TaV3Rh4 (I4/mmm)

This crystal was derived from VRh (P4/mmm) by replacing 25% of the V by Ta in an ordered pattern.

We optimised the atoms and lattice with plane-wave r2SCAN, keeping the symmetry. For comparison we relaxed it with the hybrid HSE06, PBEsol and the machine-learned potential PET-OMat-S.

Computing times, on virtual CPUs of a shared AMD EPYC server
Method | k-points | One run
r2SCAN | 10×10×10 | 69 s on 1 CPU
PBEsol | 10×10×10 | 54 s on 1 CPU
HSE06 | 8×8×8 | 58 s on 8 CPUs
PET-OMat-S | n/a | under 1 s on 1 CPU
One run is the wall time to compute the 8-atom cell from scratch, at fixed geometry with those k-points, plus any analysis of its bands, orbitals and charges, which differs between methods.

HSE06 tends to make a metal's bands too wide and its moments too large, so a GGA is often nearer to measurement. The density of states is a broadened average over interpolated bands, and can be 20% or more from the value at the Fermi level itself.

Formation energy (eV/atom): r2SCAN gives −0.413, HSE06 gives −0.494, PBEsol gives −0.388, PET-OMat-S gives −0.376
Volume per atom (Å³): r2SCAN gives 14.00, HSE06 gives 13.83, PBEsol gives 13.78, PET-OMat-S gives 14.31
Bulk modulus (GPa): PBEsol gives 257, PET-OMat-S gives 213
Density of states within 0.4 eV of E_F (states/eV per atom): r2SCAN gives 1.01, HSE06 gives 0.79, PBEsol gives 1.04
Shear modulus (GPa): PBEsol gives 102, PET-OMat-S gives 90
Debye temperature from elasticity (K): PBEsol gives 420, PET-OMat-S gives 397

It has no band gap in r2SCAN, and the states at the Fermi level are mainly V d and Rh d. It has none in HSE06 either.

At 0 K, r2SCAN finds no imaginary vibration at the zone centre, though PET-OMat-S finds it unstable, with imaginary vibration in a supercell of 64 atoms (down to 42i cm⁻¹). Its r2SCAN energy of mixing from VRh and TaRh in the P4/mmm structure is +12 meV/atom.

The crystal is tetragonal (I4/mmm). Its primitive cell in extended XYZ format, in Å:
8
Lattice="2.7563 2.7563 3.6861 -2.7563 2.7563 -3.6861 -2.7563 -2.7563 3.6861" pbc="T T T"
Ta 0 0 0
V -2.756 0 0
V 0 0 3.686
V 0 2.756 0
Rh 1.378 1.378 1.843
Rh -1.378 1.378 1.843
Rh -1.378 -1.378 1.843
Rh -1.378 1.378 -1.843